Relaxed structures: Ge2As2Te5

In Ge2As2Te5, one Ge atom in 8 was replaced by Al or Bi. All runs used one cell of 36 atoms, in which the atoms and the lattice relaxed.

Bi substituting for Ge in Ge2As2Te5 (P-3m1), 1 in 8, relaxed in rev-vdW-DF2 (VASP):
{"group": "P3m1", "cell": {"a": 8.385, "c": 16.486}, "sites": [["As", "1b", "1/3", "2/3", 0.1736], ["As", "1b", "1/3", "2/3", 0.8327], ["As", "3d", 0.3308, 0.1654, 0.1751], ["As", "3d", 0.3353, 0.1676, 0.8251], ["Bi", "1a", 0, 0, 0.6061], ["Ge", "1c", "2/3", "1/3", 0.3814], ["Ge", "3d", 0.0002, 0.5001, 0.6071], ["Ge", "3d", 0.1677, 0.3353, 0.3906], ["Te", "1a", 0, 0, 0.2895], ["Te", "1a", 0, 0, 0.9177], ["Te", "1b", "1/3", "2/3", 0.5007], ["Te", "1c", "2/3", "1/3", 0.0836], ["Te", "1c", "2/3", "1/3", 0.7123], ["Te", "3d", 0.0032, 0.5016, 0.2872], ["Te", "3d", 0.1656, 0.3312, 0.0818], ["Te", "3d", 0.1729, 0.3458, 0.7168], ["Te", "3d", 0.3469, 0.1734, 0.4964], ["Te", "3d", 0.5025, 0.005, 0.9208]]}
